Relaxed structures: Rb2NaInF6

Biaxial strain was applied to Rb2NaInF6 in the (110) plane. Positive strain is tensile. Indices refer to the conventional cell of the ordered crystal (I4/m). On the cubic axes of the simpler crystal in which Na and In aren't told apart, (110) is of the type {100}. The atoms and the rest of the lattice relaxed, so that the only stress is the imposed one.

Rb2NaInF6 (I4/m), +1.2% biaxial strain in the (110) plane, relaxed in PBEsol (VASP):
{"group": "C2/m", "cell": {"a": 8.614, "b": 8.798, "c": 6.148, "beta": 134.44}, "sites": [["F", "4g", 0, 0.2621, 0], ["F", "4i", 0.2203, 0.5, 0.9594], ["F", "4i", 0.243, 0, 0.5248], ["In", "2b", 0, 0.5, 0], ["Na", "2a", 0, 0, 0], ["Rb", "4h", 0, 0.2509, 0.5]]}

Rb2NaInF6 (I4/m), +1.2% biaxial strain in the (110) plane, relaxed in BLYP+D3(BJ) (SIESTA) (doubtful):
{"group": "C2/m", "cell": {"a": 8.711, "b": 8.857, "c": 6.213, "beta": 134.49}, "sites": [["F", "4g", 0, 0.2594, 0], ["F", "4i", 0.2321, 0.5, 0.9791], ["F", "4i", 0.2498, 0, 0.5194], ["In", "2b", 0, 0.5, 0], ["Na", "2a", 0, 0, 0], ["Rb", "4h", 0, 0.2504, 0.5]]}

Rb2NaInF6 (I4/m), +2.4% biaxial strain in the (110) plane, relaxed in PBEsol (VASP):
{"group": "C2/m", "cell": {"a": 8.553, "b": 8.903, "c": 6.161, "beta": 133.86}, "sites": [["F", "4g", 0, 0.264, 0], ["F", "4i", 0.2148, 0.5, 0.947], ["F", "4i", 0.2404, 0, 0.5295], ["In", "2b", 0, 0.5, 0], ["Na", "2a", 0, 0, 0], ["Rb", "4h", 0, 0.2521, 0.5]]}

Rb2NaInF6 (I4/m), +2.4% biaxial strain in the (110) plane, relaxed in BLYP+D3(BJ) (SIESTA) (doubtful):
{"group": "C2/m", "cell": {"a": 8.65, "b": 8.963, "c": 6.23, "beta": 133.96}, "sites": [["F", "4g", 0, 0.261, 0], ["F", "4i", 0.2227, 0.5, 0.9591], ["F", "4i", 0.2426, 0, 0.5234], ["In", "2b", 0, 0.5, 0], ["Na", "2a", 0, 0, 0], ["Rb", "4h", 0, 0.251, 0.5]]}

Rb2NaInF6 (I4/m), +3.6% biaxial strain in the (110) plane, relaxed in PBEsol (our DFT code):
{"group": "C2/m", "cell": {"a": 8.491, "b": 9.012, "c": 6.174, "beta": 133.27}, "sites": [["F", "4g", 0, 0.2666, 0], ["F", "4i", 0.2089, 0.5, 0.9344], ["F", "4i", 0.2384, 0, 0.5358], ["In", "2b", 0, 0.5, 0], ["Na", "2a", 0, 0, 0], ["Rb", "4h", 0, 0.2533, 0.5]]}

Rb2NaInF6 (I4/m), +3.6% biaxial strain in the (110) plane, relaxed in r2SCAN (our DFT code) (doubtful):
{"group": "C2/m", "cell": {"a": 8.509, "b": 8.971, "c": 6.18, "beta": 133.47}, "sites": [["F", "4g", 0, 0.266, 0], ["F", "4i", 0.2319, 0.5, 0.979], ["F", "4i", 0.2431, 0.5, 0.4679], ["In", "2b", 0, 0.5, 0], ["Na", "2a", 0, 0, 0], ["Rb", "4h", 0, 0.2515, 0.5]]}

Rb2NaInF6 (I4/m), +3.6% biaxial strain in the (110) plane, relaxed in BLYP+D3(BJ) (SIESTA) (doubtful):
{"group": "C2/m", "cell": {"a": 8.59, "b": 9.068, "c": 6.243, "beta": 133.39}, "sites": [["F", "4g", 0, 0.2628, 0], ["F", "4i", 0.2176, 0.5, 0.9472], ["F", "4i", 0.2402, 0, 0.528], ["In", "2b", 0, 0.5, 0], ["Na", "2a", 0, 0, 0], ["Rb", "4h", 0, 0.252, 0.5]]}

Rb2NaInF6 (I4/m), +3.6% biaxial strain in the (110) plane, other dimensions held, relaxed in PBEsol (VASP):
{"group": "C2/m", "cell": {"a": 8.676, "b": 9.007, "c": 6.246, "beta": 133.99}, "sites": [["F", "4g", 0, 0.2661, 0], ["F", "4i", 0.2134, 0.5, 0.9481], ["F", "4i", 0.2425, 0, 0.5336], ["In", "2b", 0, 0.5, 0], ["Na", "2a", 0, 0, 0], ["Rb", "4h", 0, 0.2521, 0.5]]}

Rb2NaInF6 (I4/m), +3.6% biaxial strain in the (110) plane, other dimensions held, relaxed in BLYP+D3(BJ) (SIESTA) (doubtful):
{"group": "C2/m", "cell": {"a": 8.759, "b": 9.068, "c": 6.306, "beta": 133.99}, "sites": [["F", "4g", 0, 0.2629, 0], ["F", "4i", 0.2182, 0.5, 0.4728], ["F", "4i", 0.2385, 0, 0.9606], ["In", "2b", 0, 0.5, 0], ["Na", "2a", 0, 0, 0], ["Rb", "4h", 0, 0.2484, 0.5]]}
